Relaxed structures: OsIn3

In OsIn3, a fraction x of the Os atoms was replaced by Fe. Every composition used one cell of 16 atoms with 4 of these sites, and the atoms and the lattice relaxed.

OsIn3 (P42/mnm), relaxed in r2SCAN (VASP):
{"group": "P4_2/mnm", "cell": {"a": 7.039, "c": 7.361}, "sites": [["In", "4c", 0, 0.5, 0], ["In", "8j", 0.1553, 0.8447, 0.264], ["Os", "4g", 0.1571, 0.1571, 0.5]]}

OsIn3 (P42/mnm), relaxed in PBEsol (GPAW):
{"group": "P4_2/mnm", "cell": {"a": 6.979, "c": 7.284}, "sites": [["In", "4c", 0, 0.5, 0], ["In", "8j", 0.1569, 0.8431, 0.2631], ["Os", "4g", 0.1543, 0.1543, 0.5]]}

OsIn3 (P42/mnm), relaxed in AM05 (VASP):
{"group": "P4_2/mnm", "cell": {"a": 6.992, "c": 7.294}, "sites": [["In", "4c", 0, 0.5, 0], ["In", "8j", 0.157, 0.843, 0.2633], ["Os", "4g", 0.1544, 0.1544, 0.5]]}

FeOs3In12 (Amm2), relaxed in PBEsol (GPAW):
{"group": "Amm2", "cell": {"a": 7.242, "b": 9.771, "c": 9.821}, "sites": [["Fe", "2b", 0.5, 0, 0.6541], ["In", "4c", 0.2408, 0, 0.8378], ["In", "4c", 0.2409, 0, 0.1552], ["In", "4d", 0, 0.2484, 0.2499], ["In", "4e", 0.5, 0.2438, 0.7512], ["In", "8f", 0.2655, 0.1555, 0.503], ["Os", "2b", 0.5, 0, 0.3478], ["Os", "4d", 0, 0.1537, 0.9989]]}

FeOs3In12 (Amm2), relaxed in AM05 (VASP):
{"group": "Amm2", "cell": {"a": 7.25, "b": 9.792, "c": 9.838}, "sites": [["Fe", "2b", 0.5, 0, 0.6541], ["In", "4c", 0.2406, 0, 0.8376], ["In", "4c", 0.2408, 0, 0.1552], ["In", "4d", 0, 0.2485, 0.2499], ["In", "4e", 0.5, 0.2438, 0.7513], ["In", "8f", 0.2657, 0.1556, 0.503], ["Os", "2b", 0.5, 0, 0.3479], ["Os", "4d", 0, 0.1537, 0.9989]]}

FeOsIn6 (Pmn21), relaxed in PBEsol (GPAW):
{"group": "Pmn2_1", "cell": {"a": 7.207, "b": 6.863, "c": 6.876}, "sites": [["Fe", "2a", 0, 0.9044, 0.3472], ["In", "2a", 0, 0.2463, 0.491], ["In", "2a", 0, 0.756, 0.0065], ["In", "4b", 0.2384, 0.9133, 0.6583], ["In", "4b", 0.2385, 0.5995, 0.343], ["Os", "2a", 0, 0.5995, 0.6526]]}

FeIn3 (P42/mnm), relaxed in AM05 (VASP):
{"group": "P4_2/mnm", "cell": {"a": 6.782, "c": 7.094}, "sites": [["Fe", "4g", 0.1515, 0.1515, 0.5], ["In", "4c", 0, 0.5, 0], ["In", "8j", 0.1566, 0.8434, 0.2609]]}
